Relaxed structures from a DFT study of As on Si's site in Si3N4 (P31c)

They can include metastable forms and reference structures, such as a clean host or a free molecule. Learned potentials proposed many of the starting structures, and made any amorphous part.

A periodic cell (AsN48Si35, charge +1), relaxed in r2SCAN:
84
Lattice="3.8763 -6.7139 5.6197 -7.7525 0 5.6197 -3.8763 -6.7139 -5.6197" pbc="T T T"
N -3.874 -6.726 -3.967
N -2.653 -8.856 -2.585
N -6.329 -6.681 -2.59
N -2.624 -4.596 -2.587
N -1.704 -11.154 -1.322
N -5.04 -9.337 -1.284
N -8.78 -6.397 -1.273
N -1.032 -6.401 -1.279
N -5.563 -4.398 -1.269
N -1.161 -2.613 -1.272
Si -3.589 -8.405 -1.198
N -3.879 -6.71 -1.163
Si -5.512 -6.132 -1.16
Si -2.563 -5.585 -1.16
As -1.341 -9.996 -0.009
Si -6.184 -9.601 0
Si -7.975 -7.262 -0.001
Si -0.219 -7.209 0.006
Si -5.223 -3.267 0.008
Si -2.306 -2.889 0.002
N -2.662 -8.806 0.221
N -6.333 -6.735 0.221
N -2.67 -4.576 0.222
N -5.561 -9.025 1.529
N -8.784 -7.011 1.531
N -1.026 -7.027 1.536
N -5.037 -4.093 1.532
N -1.692 -2.313 1.534
N -1.149 -10.826 1.578
Si -10.303 -7.842 1.64
Si -5.512 -7.292 1.644
N -3.88 -6.712 1.646
Si -3.569 -5.008 1.645
Si 0.346 -11.754 1.656
Si -2.564 -7.815 1.673
Si -1.634 -0.584 1.65
N -3.883 -11.188 2.491
N -7.753 -4.474 2.495
N -0.014 -4.48 2.483
Si -4.099 -12.878 2.811
Si -2.332 -10.538 2.847
Si -5.235 -10.152 2.804
Si -7.972 -6.159 2.806
Si -0.226 -6.164 2.819
Si -6.18 -3.823 2.807
Si 1.55 -3.825 2.759
Si -9.095 -3.436 2.82
Si -1.366 -3.445 2.805
N -6.517 -11.305 3.032
N -2.665 -8.848 3.035
N -6.334 -6.696 3.031
N 1.419 -6.692 3.023
N -2.635 -4.605 3.03
N -6.544 -2.138 3.032
N -5.026 -9.337 4.341
N -1.029 -6.407 4.346
N -5.563 -4.401 4.337
Si -6.437 -12.308 4.444
Si -5.502 -6.131 4.446
Si -3.559 -8.409 4.463
N -3.876 -6.713 4.458
Si 2.248 -6.192 4.453
Si -2.561 -5.589 4.457
Si -7.432 -1.712 4.458
N -7.713 -8.912 5.281
N 0.001 -8.948 5.306
N -3.875 -2.233 5.303
Si -6.139 -9.609 5.627
Si -0.228 -7.265 5.626
Si -5.219 -3.275 5.608
N -6.583 -11.278 5.826
N -2.629 -8.826 5.843
N -6.326 -6.735 5.836
N 1.419 -6.732 5.846
N -2.666 -4.574 5.84
N -6.504 -2.125 5.844
N -5.037 -4.102 7.139
N -5.564 -9.027 7.157
N -1.03 -7.017 7.157
Si -2.558 -7.836 7.269
Si -5.5 -7.292 7.261
N -3.875 -6.713 7.271
Si -3.561 -5.013 7.259
N -3.87 -6.723 10.082

A periodic cell (AsN48Si35, charge -1), relaxed in r2SCAN:
84
Lattice="3.8763 -6.7139 5.6197 -7.7525 0 5.6197 -3.8763 -6.7139 -5.6197" pbc="T T T"
N -3.871 -6.704 -3.991
N -2.682 -8.842 -2.608
N -6.327 -6.704 -2.578
N -2.675 -4.556 -2.621
N -1.666 -11.216 -1.349
N -5.028 -9.322 -1.291
N -8.781 -6.413 -1.253
N -1.029 -6.35 -1.289
N -1.15 -2.628 -1.293
Si -3.556 -8.373 -1.188
N -3.869 -6.682 -1.184
Si -5.499 -6.138 -1.151
Si -2.554 -5.556 -1.196
N -5.557 -4.402 -1.187
Si -0.197 -7.305 -0.051
Si -6.165 -9.598 0.002
Si -7.962 -7.265 0.013
Si -2.289 -2.889 -0.006
Si -5.207 -3.256 0.051
As -2.589 -10.714 0.22
N -2.731 -8.817 0.225
N -6.312 -6.752 0.227
N -2.672 -4.567 0.211
N -5.562 -9.035 1.548
N -8.764 -7.024 1.54
N -1.025 -7.018 1.503
N -1.669 -2.313 1.525
Si 0.257 -11.688 1.597
N -1.289 -10.9 1.616
Si -2.527 -7.858 1.633
Si -10.305 -7.823 1.637
Si -3.544 -5.019 1.644
N -5.011 -4.084 1.562
Si -1.615 -0.578 1.647
Si -5.483 -7.295 1.658
N -3.854 -6.716 1.656
N -7.753 -4.464 2.483
N 0.024 -4.481 2.488
N -3.868 -11.176 2.615
Si -4.095 -12.875 2.846
Si -7.963 -6.154 2.815
Si -0.209 -6.182 2.774
Si -6.178 -3.824 2.813
Si 1.603 -3.811 2.808
Si -9.12 -3.427 2.763
Si -1.323 -3.445 2.8
Si -2.295 -10.524 2.947
Si -5.238 -10.142 2.852
N -6.489 -11.334 3.025
N 1.407 -6.784 3.003
N -6.307 -6.655 3.022
N -2.608 -4.598 3.023
N -6.52 -2.132 3.024
N -2.635 -8.833 3.062
N -1.008 -6.405 4.332
N -5.55 -4.379 4.341
N -5.006 -9.336 4.359
Si 2.271 -6.221 4.373
Si -2.542 -5.59 4.445
Si -7.421 -1.723 4.444
Si -6.444 -12.295 4.471
Si -3.563 -8.406 4.471
N -3.865 -6.701 4.463
Si -5.5 -6.114 4.465
N -7.69 -8.854 5.131
N 0.014 -8.941 5.325
N -3.86 -2.234 5.306
Si -6.284 -9.561 5.57
Si -0.213 -7.254 5.617
Si -5.211 -3.265 5.62
N -6.557 -11.283 5.835
N 1.449 -6.744 5.819
N -2.647 -4.575 5.831
N -6.493 -2.113 5.835
N -2.607 -8.805 5.853
N -6.324 -6.628 5.861
N -5.555 -9.025 7.11
Si -5.509 -7.302 7.217
N -1.011 -6.991 7.158
N -5.003 -4.07 7.154
Si -2.55 -7.817 7.272
N -3.871 -6.705 7.265
Si -3.546 -5.006 7.26
N -3.853 -6.746 10.055

A periodic cell (AsN48Si35, charge -3), relaxed in r2SCAN:
84
Lattice="3.8763 -6.7139 5.6197 -7.7525 0 5.6197 -3.8763 -6.7139 -5.6197" pbc="T T T"
N -3.863 -6.707 -4.018
N -2.654 -8.793 -2.648
N -6.329 -6.705 -2.592
N -2.579 -4.621 -2.609
N -1.546 -11.252 -1.359
N -5.201 -9.184 -1.362
N -8.776 -6.42 -1.269
N -0.999 -6.361 -1.268
N -1.139 -2.639 -1.295
Si -3.547 -8.501 -1.188
N -3.862 -6.717 -1.198
Si -5.477 -6.15 -1.17
Si -2.55 -5.605 -1.188
N -5.611 -4.416 -1.169
As -2.933 -10.576 -0.196
Si -6.202 -9.571 -0.016
Si -0.195 -7.324 -0.032
Si -7.959 -7.25 0.008
Si -5.229 -3.275 0.035
Si -2.295 -2.895 -0.017
N -6.306 -6.759 0.222
N -2.67 -4.58 0.209
N -2.731 -8.732 0.274
N -5.574 -9.039 1.542
N -8.76 -6.995 1.525
N -1.009 -7.005 1.526
N -1.682 -2.316 1.508
Si 0.268 -11.679 1.632
Si -10.303 -7.801 1.613
Si -3.545 -5.021 1.641
N -5.001 -4.075 1.567
Si -1.607 -0.567 1.637
N -1.142 -10.876 1.727
Si -2.514 -7.847 1.676
Si -5.479 -7.299 1.652
N -3.858 -6.705 1.687
N -7.717 -4.467 2.485
N -0.001 -4.464 2.498
N -3.863 -11.173 2.614
Si -4.08 -12.856 2.833
Si -5.217 -10.15 2.846
Si -7.965 -6.154 2.823
Si -0.196 -6.161 2.787
Si -6.155 -3.823 2.822
Si -9.095 -3.451 2.771
Si -1.361 -3.423 2.806
Si -2.248 -10.538 2.87
Si 1.572 -3.777 2.92
N -6.482 -11.333 3.024
N 1.41 -6.787 3.023
N -6.304 -6.663 3.024
N -2.625 -4.604 3.027
N -6.508 -2.135 3.027
N -2.637 -8.836 3.081
N -1.013 -6.404 4.341
N -5.007 -9.339 4.361
Si 2.298 -6.214 4.404
N -5.55 -4.386 4.357
Si -7.414 -1.73 4.444
Si -6.438 -12.293 4.475
Si -3.561 -8.422 4.474
N -3.865 -6.709 4.478
Si -5.501 -6.126 4.474
Si -2.549 -5.588 4.454
N -7.664 -8.856 5.127
N -0.001 -8.959 5.311
N -3.905 -2.227 5.337
Si -6.277 -9.582 5.582
Si -0.202 -7.266 5.613
Si -5.235 -3.276 5.661
N 1.457 -6.796 5.802
N -2.675 -4.561 5.831
N -6.507 -2.12 5.833
N -6.506 -11.298 5.852
N -2.614 -8.808 5.866
N -6.317 -6.635 5.876
N -5.543 -9.033 7.126
Si -5.508 -7.306 7.238
N -1.005 -6.997 7.153
N -5.035 -4.072 7.184
Si -2.543 -7.814 7.275
N -3.868 -6.704 7.274
Si -3.573 -4.991 7.277
N -3.829 -6.765 10.05

A periodic cell (AsN48Si35, charge -2, atomic moments summing to 0.6 μB), relaxed in r2SCAN:
84
Lattice="3.8763 -6.7139 5.6197 -7.7525 0 5.6197 -3.8763 -6.7139 -5.6197" pbc="T T T"
N -3.86 -6.712 -3.997
N -2.684 -8.838 -2.612
N -6.328 -6.706 -2.582
N -2.609 -4.591 -2.611
N -1.63 -11.225 -1.361
N -5.118 -9.235 -1.334
N -8.78 -6.418 -1.258
N -1.013 -6.361 -1.274
N -1.142 -2.631 -1.293
Si -3.575 -8.391 -1.191
N -3.868 -6.676 -1.192
Si -5.497 -6.13 -1.159
Si -2.542 -5.569 -1.189
N -5.599 -4.402 -1.172
As -2.84 -10.665 0.012
Si -6.18 -9.582 -0.008
Si -7.962 -7.26 0.014
Si -0.19 -7.319 -0.043
Si -5.22 -3.263 0.042
Si -2.289 -2.889 -0.012
N -2.756 -8.78 0.231
N -6.31 -6.755 0.227
N -2.662 -4.571 0.216
N -5.565 -9.038 1.545
N -8.761 -7.023 1.542
N -1.019 -7.02 1.509
N -1.674 -2.31 1.514
Si 0.266 -11.682 1.624
Si -2.524 -7.861 1.644
Si -10.306 -7.825 1.637
Si -3.541 -5.019 1.644
N -5.002 -4.078 1.564
Si -1.609 -0.564 1.641
N -1.186 -10.889 1.696
Si -5.48 -7.297 1.656
N -3.855 -6.711 1.665
N -7.728 -4.468 2.484
N 0.01 -4.477 2.495
N -3.866 -11.176 2.614
Si -4.087 -12.866 2.843
Si -7.963 -6.155 2.822
Si -0.207 -6.18 2.779
Si -6.163 -3.823 2.817
Si 1.592 -3.812 2.833
Si -9.1 -3.439 2.768
Si -1.338 -3.429 2.8
Si -2.26 -10.535 2.895
Si -5.224 -10.146 2.852
N -6.485 -11.332 3.027
N 1.408 -6.783 3.011
N -6.303 -6.661 3.025
N -2.613 -4.597 3.026
N -6.513 -2.133 3.027
N -2.643 -8.838 3.061
N -1.013 -6.412 4.334
N -5.545 -4.383 4.347
N -5.005 -9.339 4.363
Si 2.282 -6.209 4.389
Si -2.543 -5.59 4.448
Si -7.417 -1.722 4.446
Si -6.441 -12.293 4.478
Si -3.56 -8.416 4.467
N -3.863 -6.705 4.469
Si -5.498 -6.12 4.47
N -7.673 -8.857 5.124
N 0.008 -8.952 5.317
N -3.88 -2.231 5.319
Si -6.28 -9.575 5.579
Si -0.209 -7.263 5.616
Si -5.22 -3.269 5.634
N -6.524 -11.293 5.849
N 1.449 -6.766 5.809
N -2.654 -4.566 5.829
N -6.5 -2.12 5.838
N -2.61 -8.803 5.857
N -6.318 -6.63 5.87
N -5.544 -9.029 7.119
Si -5.506 -7.305 7.228
N -1.007 -6.995 7.158
N -5.011 -4.074 7.16
Si -2.546 -7.815 7.273
N -3.868 -6.704 7.269
Si -3.549 -5.001 7.267
N -3.844 -6.751 10.055

A periodic cell (AsN48Si35, atomic moments summing to 0.7 μB), relaxed in r2SCAN:
84
Lattice="3.8763 -6.7139 5.6197 -7.7525 0 5.6197 -3.8763 -6.7139 -5.6197" pbc="T T T"
N -3.869 -6.726 -3.971
N -2.674 -8.871 -2.613
N -6.331 -6.692 -2.577
N -2.591 -4.611 -2.579
N -5.03 -9.349 -1.288
N -8.789 -6.388 -1.261
N -1.02 -6.383 -1.269
N -1.157 -2.623 -1.272
Si -3.568 -8.418 -1.194
N -3.875 -6.71 -1.17
Si -2.554 -5.587 -1.153
N -5.615 -4.402 -1.195
Si -5.509 -6.132 -1.149
As -1.291 -10.059 -0.03
Si -6.174 -9.601 -0.004
Si -7.972 -7.256 0.004
Si -0.203 -7.201 0.008
Si -5.232 -3.258 0.032
Si -2.31 -2.887 0.002
N -2.651 -8.796 0.21
N -6.328 -6.741 0.232
N -2.676 -4.575 0.227
N -5.565 -9.029 1.535
N -8.776 -7.02 1.54
N -1.041 -7.026 1.525
N -1.698 -2.307 1.533
Si -10.305 -7.841 1.635
N -5.025 -4.076 1.551
Si -1.632 -0.572 1.647
Si 0.327 -11.743 1.691
Si -2.565 -7.836 1.651
Si -5.509 -7.296 1.654
N -3.881 -6.713 1.654
Si -3.569 -5.011 1.651
N -1.118 -10.837 1.753
N -0.046 -4.501 2.414
N -3.879 -11.184 2.515
N -7.738 -4.474 2.491
Si 1.52 -3.845 2.696
Si -4.097 -12.871 2.824
Si -5.232 -10.155 2.814
Si -7.969 -6.158 2.815
Si -0.235 -6.183 2.804
Si -6.176 -3.814 2.807
Si -9.086 -3.441 2.813
Si -1.366 -3.45 2.795
Si -2.324 -10.533 2.897
N -6.523 -11.303 3.033
N -2.669 -8.837 3.044
N 1.372 -6.803 3.018
N -6.328 -6.694 3.04
N -2.645 -4.598 3.036
N -6.545 -2.13 3.03
N 2.118 -4.529 4.127
N -5.012 -9.347 4.349
N -1.027 -6.395 4.348
N -5.556 -4.388 4.325
Si 2.222 -6.207 4.401
Si -6.46 -12.303 4.455
Si -3.559 -8.403 4.465
N -3.876 -6.705 4.467
Si -5.5 -6.117 4.454
Si -2.559 -5.583 4.459
Si -7.436 -1.707 4.455
N -0.005 -8.945 5.316
N -7.658 -8.846 5.251
N -3.863 -2.223 5.287
Si -6.149 -9.601 5.621
Si -0.224 -7.255 5.629
Si -5.21 -3.257 5.583
N -6.596 -11.277 5.841
N 1.424 -6.729 5.837
N -2.662 -4.572 5.843
N -6.495 -2.112 5.828
N -2.629 -8.804 5.853
N -6.317 -6.675 5.858
N -5.533 -9.037 7.143
N -5.037 -4.082 7.095
N -1.028 -7.006 7.164
Si -2.562 -7.817 7.275
Si -5.507 -7.302 7.254
N -3.884 -6.701 7.279
Si -3.575 -4.998 7.261
N -3.884 -6.73 10.073

A periodic cell (AsN48Si35, charge +1), relaxed in r2SCAN:
84
Lattice="3.8763 -6.7139 5.6197 -7.7525 0 5.6197 -3.8763 -6.7139 -5.6197" pbc="T T T"
N -3.885 -6.722 -3.964
N -2.666 -8.855 -2.593
N -6.335 -6.681 -2.594
N -2.636 -4.602 -2.59
N -1.694 -11.126 -1.284
N -5.049 -9.336 -1.285
N -8.791 -6.413 -1.282
N -1.043 -6.414 -1.284
N -5.573 -4.411 -1.268
N -1.168 -2.62 -1.279
Si -3.588 -8.416 -1.201
Si -5.518 -6.145 -1.159
Si -2.569 -5.589 -1.168
N -3.882 -6.72 -1.141
Si -1.327 -10.025 -0.011
Si -6.189 -9.609 -0.004
Si -7.994 -7.272 -0.006
Si -0.199 -7.267 -0.045
Si -5.235 -3.276 0.001
Si -2.311 -2.888 -0.005
N -2.647 -8.876 0.191
N -6.349 -6.744 0.219
N -2.674 -4.58 0.22
N -1.162 -10.815 1.534
N -5.553 -9.034 1.529
N -8.793 -7.019 1.527
N -0.997 -6.998 1.513
N -5.053 -4.095 1.533
N -1.702 -2.318 1.532
Si 0.314 -11.739 1.647
Si -10.318 -7.841 1.638
As -2.571 -7.842 1.646
Si -5.563 -7.309 1.648
Si -3.572 -4.969 1.646
Si -1.64 -0.584 1.642
N -3.926 -6.684 1.652
N -3.888 -11.196 2.492
N -7.762 -4.475 2.494
N -0.002 -4.473 2.496
Si -4.11 -12.886 2.807
Si -2.307 -10.599 2.811
Si -5.241 -10.168 2.811
Si -7.993 -6.157 2.8
Si -0.208 -6.146 2.835
Si -6.194 -3.822 2.814
Si 1.575 -3.828 2.803
Si -9.111 -3.44 2.81
Si -1.357 -3.443 2.803
N -6.519 -11.317 3.029
N -6.352 -6.697 3.036
N 1.418 -6.701 3.027
N -2.628 -4.612 3.027
N -6.55 -2.139 3.033
N -2.658 -8.888 3.073
N -5.046 -9.341 4.341
N -1.041 -6.425 4.335
N -5.568 -4.403 4.338
N -3.883 -6.722 4.442
Si -5.512 -6.13 4.449
Si -6.446 -12.313 4.451
Si -3.591 -8.42 4.495
Si 2.243 -6.149 4.453
Si -2.566 -5.596 4.458
Si -7.446 -1.708 4.456
N -7.759 -8.957 5.306
N -0.01 -8.96 5.303
N -3.883 -2.244 5.308
Si -6.184 -9.615 5.624
Si -0.228 -7.274 5.62
Si -5.234 -3.278 5.617
N -6.562 -11.296 5.835
N -2.638 -8.837 5.849
N -6.33 -6.738 5.836
N 1.413 -6.742 5.837
N -2.67 -4.582 5.838
N -6.514 -2.123 5.839
N -5.574 -9.031 7.15
N -1.034 -7.025 7.149
N -5.041 -4.102 7.146
Si -2.565 -7.839 7.272
Si -5.508 -7.299 7.263
N -3.881 -6.718 7.261
Si -3.57 -5.018 7.261
N -3.883 -6.721 10.079

A periodic cell (AsN48Si35, charge -1), relaxed in r2SCAN:
84
Lattice="3.8763 -6.7139 5.6197 -7.7525 0 5.6197 -3.8763 -6.7139 -5.6197" pbc="T T T"
N -3.888 -6.721 -3.992
N -2.665 -8.882 -2.645
N -6.342 -6.748 -2.597
N -2.625 -4.619 -2.612
N -1.678 -11.123 -1.298
N -5.059 -9.35 -1.313
N -8.796 -6.403 -1.287
N -1.037 -6.404 -1.297
N -1.19 -2.6 -1.288
Si -3.557 -8.47 -1.236
N -3.842 -6.796 -1.214
Si -5.476 -6.271 -1.159
Si -2.584 -5.604 -1.176
N -5.419 -4.61 -1.229
Si -1.35 -10.006 0
Si -6.19 -9.609 -0.019
Si -8.016 -7.291 -0.021
Si -0.227 -7.262 -0.03
Si -2.35 -2.878 -0.02
N -2.621 -8.864 0.104
N -6.382 -6.811 0.188
N -2.667 -4.563 0.185
N -1.162 -10.811 1.546
N -5.545 -9.032 1.52
N -8.802 -7.011 1.515
N -1.028 -6.974 1.482
N -4.018 -6.569 1.473
N -5.069 -3.973 1.474
N -1.686 -2.321 1.505
Si 0.306 -11.732 1.633
Si -10.324 -7.842 1.626
Si -5.561 -7.28 1.617
Si -3.65 -4.915 1.573
Si -1.643 -0.591 1.626
As -2.686 -7.882 1.714
N -7.757 -4.452 2.494
N -0.011 -4.484 2.485
N -3.824 -11.155 2.551
Si -4.08 -12.854 2.817
Si -5.205 -10.145 2.821
Si -0.241 -6.169 2.797
Si -7.996 -6.14 2.794
Si -6.173 -3.777 2.763
Si 1.567 -3.847 2.786
Si -1.378 -3.461 2.773
Si -9.118 -3.435 2.807
N -6.496 -11.301 3.011
Si -2.207 -10.616 2.954
N -6.37 -6.71 3.013
N 1.405 -6.692 3.019
N -2.666 -4.609 2.982
N -6.525 -2.106 3.114
N -2.233 -9.152 3.788
N -5.043 -9.316 4.346
N -1.032 -6.374 4.34
N -5.571 -4.416 4.305
Si -6.447 -12.298 4.44
N -3.874 -6.752 4.407
Si -5.507 -6.152 4.414
Si 2.233 -6.137 4.443
Si -2.582 -5.596 4.412
Si -7.466 -1.701 4.479
Si -3.533 -8.464 4.604
N -7.761 -8.955 5.301
N -0.021 -8.911 5.326
N -3.902 -2.263 5.3
Si -1.492 -9.879 5.409
Si -6.192 -9.596 5.615
Si -0.24 -7.241 5.627
Si -5.252 -3.299 5.593
N -6.557 -11.287 5.824
N -6.324 -6.741 5.813
N 1.41 -6.713 5.837
N -2.685 -4.585 5.812
N -6.524 -2.132 5.842
N -2.767 -8.831 6.075
N -5.047 -4.108 7.13
N -5.603 -9.022 7.158
N -1.041 -6.965 7.165
Si -3.566 -5.003 7.249
Si -5.519 -7.286 7.255
N -3.895 -6.687 7.301
Si -2.562 -7.797 7.366
N -3.888 -6.709 10.084

A periodic cell (AsN48Si35, charge -3), relaxed in r2SCAN:
84
Lattice="3.8763 -6.7139 5.6197 -7.7525 0 5.6197 -3.8763 -6.7139 -5.6197" pbc="T T T"
N -3.869 -6.723 -3.953
N -2.727 -8.901 -2.63
N -6.334 -6.69 -2.583
N -2.63 -4.64 -2.562
N -1.568 -11.132 -1.318
N -5.143 -9.286 -1.325
N -8.773 -6.393 -1.273
N -5.566 -4.37 -1.306
N -1.179 -2.625 -1.282
N -1.022 -6.412 -1.235
Si -5.502 -6.122 -1.166
Si -3.588 -8.511 -1.138
N -3.885 -6.758 -1.142
Si -2.566 -5.645 -1.107
Si -1.396 -9.99 -0.036
Si -6.223 -9.612 -0.022
Si -0.166 -7.353 0.014
Si -7.999 -7.264 0.002
Si -5.256 -3.216 -0.038
Si -2.321 -2.883 -0.004
N -2.828 -9.205 0.128
N -6.378 -6.716 0.193
N -2.704 -4.561 0.239
N -1.12 -10.814 1.512
N -5.625 -9.02 1.512
N -8.804 -7.035 1.544
N -5.087 -3.98 1.511
N -1.682 -2.311 1.515
Si 0.33 -11.731 1.647
Si -10.331 -7.873 1.645
Si -5.548 -7.279 1.613
N -0.015 -7.49 1.708
N -4.054 -6.556 1.68
Si -3.654 -4.93 1.675
Si -1.618 -0.582 1.672
As -2.217 -7.289 1.772
N -3.868 -11.174 2.486
N -7.776 -4.484 2.502
N -0.052 -4.522 2.525
Si -2.292 -10.458 2.736
Si -4.095 -12.857 2.819
Si -5.236 -10.148 2.771
Si -8.001 -6.173 2.837
Si 1.545 -3.893 2.822
Si -6.22 -3.792 2.79
Si -9.132 -3.452 2.8
Si -1.382 -3.443 2.808
Si -0.211 -6.262 2.874
N -6.5 -11.339 2.999
N -2.627 -8.792 3.006
N -6.377 -6.705 2.999
N -6.589 -2.12 3.017
N -2.733 -4.478 3.064
N 1.525 -6.58 3.157
N -5.025 -9.338 4.307
N -5.57 -4.388 4.294
Si -6.425 -12.301 4.446
Si -3.555 -8.388 4.396
N -3.846 -6.694 4.405
Si -5.472 -6.135 4.366
Si -2.541 -5.58 4.409
Si -7.459 -1.703 4.446
N -0.971 -6.318 4.466
Si 2.318 -6.098 4.522
N -7.756 -9.017 5.177
N -0.002 -8.907 5.312
N -3.92 -2.234 5.308
Si -6.185 -9.614 5.591
Si -5.25 -3.293 5.607
Si -0.203 -7.218 5.678
N -6.25 -6.768 5.691
N -6.501 -11.315 5.845
N -2.66 -8.792 5.815
N -2.717 -4.581 5.825
N -6.531 -2.137 5.823
N 1.45 -6.714 5.891
N -5.555 -9.076 7.13
N -5.07 -4.105 7.133
Si -2.639 -7.805 7.247
N -1.047 -7.028 7.196
Si -3.613 -5.057 7.248
Si -5.792 -7.32 7.286
N -3.969 -6.731 7.269
N -3.829 -6.724 10.138

A periodic cell (AsN48Si35, charge -2, atomic moments summing to 0.6 μB), relaxed in r2SCAN:
84
Lattice="3.8763 -6.7139 5.6197 -7.7525 0 5.6197 -3.8763 -6.7139 -5.6197" pbc="T T T"
N -3.877 -6.726 -3.987
N -2.641 -8.867 -2.6
N -6.338 -6.741 -2.605
N -2.611 -4.633 -2.608
N -1.648 -11.105 -1.275
N -5.076 -9.335 -1.315
N -8.799 -6.401 -1.301
N -1.024 -6.406 -1.293
N -1.178 -2.602 -1.289
Si -3.553 -8.479 -1.18
N -3.841 -6.801 -1.211
Si -5.475 -6.279 -1.153
Si -2.57 -5.62 -1.162
N -5.41 -4.615 -1.219
Si -6.236 -9.616 -0.053
Si -1.36 -9.977 0.038
Si -8.036 -7.301 -0.039
Si -0.201 -7.244 0.002
Si -2.337 -2.879 -0.019
N -2.678 -8.908 0.191
N -6.415 -6.816 0.168
N -2.66 -4.559 0.182
N -4.112 -6.533 1.447
N -5.683 -9.049 1.495
N -8.805 -7.021 1.51
N -0.899 -6.927 1.479
N -5.058 -3.946 1.475
N -1.671 -2.319 1.502
Si 0.323 -11.738 1.632
N -1.144 -10.828 1.556
Si -10.322 -7.854 1.648
Si -5.605 -7.304 1.604
Si -3.649 -4.917 1.565
Si -1.631 -0.59 1.627
As -2.902 -7.908 1.868
N -3.813 -11.15 2.543
N -7.754 -4.458 2.485
N 0.019 -4.452 2.517
Si -4.078 -12.847 2.809
Si -5.182 -10.104 2.792
Si -0.195 -6.159 2.773
Si -7.996 -6.149 2.798
Si -6.171 -3.78 2.758
Si 1.593 -3.832 2.813
Si -1.363 -3.457 2.775
Si -9.112 -3.44 2.807
N -6.469 -11.299 2.993
Si -2.19 -10.635 2.953
N -6.381 -6.727 3.013
N 1.461 -6.659 3.022
N -2.655 -4.603 2.968
N -6.521 -2.106 3.104
N -2.184 -9.164 3.783
N -0.997 -6.362 4.332
N -5.575 -4.428 4.3
Si -6.436 -12.281 4.427
N -5.045 -9.332 4.351
N -3.849 -6.76 4.374
Si -5.487 -6.169 4.388
Si -2.557 -5.611 4.381
Si 2.262 -6.117 4.451
Si -7.457 -1.697 4.475
Si -3.532 -8.479 4.554
N -3.941 -2.268 5.241
N -7.763 -8.949 5.308
N 0.003 -8.9 5.324
Si -1.467 -9.873 5.405
Si -6.197 -9.59 5.619
Si -0.217 -7.229 5.613
Si -5.267 -3.309 5.59
N -6.541 -11.289 5.826
N -6.264 -6.766 5.786
N 1.432 -6.707 5.837
N -2.701 -4.594 5.778
N -6.537 -2.141 5.854
N -2.762 -8.832 6.046
N -5.032 -4.095 7.136
N -5.597 -9.022 7.165
N -1.028 -6.966 7.152
Si -3.548 -4.998 7.239
Si -2.55 -7.802 7.344
Si -5.497 -7.283 7.251
N -3.871 -6.685 7.291
N -3.866 -6.703 10.088

A periodic cell (AsN48Si35, atomic moments summing to 0.7 μB), relaxed in r2SCAN:
84
Lattice="3.8763 -6.7139 5.6197 -7.7525 0 5.6197 -3.8763 -6.7139 -5.6197" pbc="T T T"
N -3.889 -6.728 -3.969
N -2.652 -8.842 -2.56
N -6.34 -6.693 -2.595
N -2.634 -4.611 -2.59
N -5.038 -9.339 -1.272
N -8.814 -6.437 -1.299
N -1.039 -6.406 -1.283
N -5.566 -4.444 -1.25
N -1.172 -2.619 -1.274
N -1.697 -11.099 -1.247
N -3.885 -6.727 -1.171
Si -5.521 -6.17 -1.15
Si -2.576 -5.597 -1.16
Si -3.564 -8.417 -1.138
Si -0.153 -7.268 -0.066
Si -1.356 -9.974 0.034
Si -6.197 -9.622 -0.009
Si -8.029 -7.297 -0.02
Si -5.248 -3.265 -0.014
Si -2.322 -2.889 -0.006
N -6.404 -6.766 0.192
N -2.688 -4.572 0.216
N -2.632 -8.806 0.268
N -1.163 -10.826 1.546
N -5.587 -9.041 1.529
N -8.808 -7.022 1.522
N -0.811 -7.002 1.489
N -4.069 -6.594 1.545
N -5.051 -4.008 1.546
N -1.708 -2.319 1.532
Si 0.311 -11.745 1.646
Si -5.605 -7.303 1.622
Si -3.617 -4.954 1.635
Si -1.642 -0.587 1.643
Si -10.327 -7.849 1.657
As -2.529 -7.711 1.796
N -3.902 -11.225 2.484
N -7.766 -4.468 2.491
N 0.019 -4.445 2.508
Si -4.116 -12.906 2.801
Si -2.318 -10.632 2.829
Si -5.238 -10.168 2.807
Si -8.008 -6.153 2.798
Si -0.152 -6.129 2.809
Si -6.202 -3.806 2.814
Si 1.592 -3.81 2.83
Si -9.118 -3.439 2.814
Si -1.352 -3.441 2.809
N -6.521 -11.321 3.022
N -6.384 -6.715 3.03
N 1.473 -6.659 3.027
N -2.628 -4.612 3.005
N -2.679 -8.987 3.134
N -6.562 -2.128 3.05
N -5.063 -9.358 4.347
N -1.005 -6.41 4.314
N -5.57 -4.414 4.327
Si -6.447 -12.308 4.448
N -3.859 -6.748 4.393
Si -5.485 -6.148 4.403
Si -2.549 -5.616 4.419
Si -3.594 -8.458 4.493
Si 2.256 -6.12 4.47
Si -7.455 -1.701 4.469
N -7.756 -8.967 5.288
N -0.015 -8.954 5.276
N -3.9 -2.267 5.296
Si -6.195 -9.62 5.627
Si -0.221 -7.271 5.603
Si -5.247 -3.299 5.62
N -6.549 -11.305 5.843
N -6.266 -6.763 5.79
N 1.418 -6.744 5.835
N -2.677 -4.602 5.814
N -2.659 -8.846 5.866
N -6.523 -2.134 5.853
N -1.029 -7.045 7.137
N -5.584 -9.03 7.157
Si -3.563 -5.024 7.249
N -5.036 -4.103 7.157
Si -2.561 -7.847 7.274
Si -5.497 -7.295 7.251
N -3.867 -6.723 7.252
N -3.88 -6.714 10.092
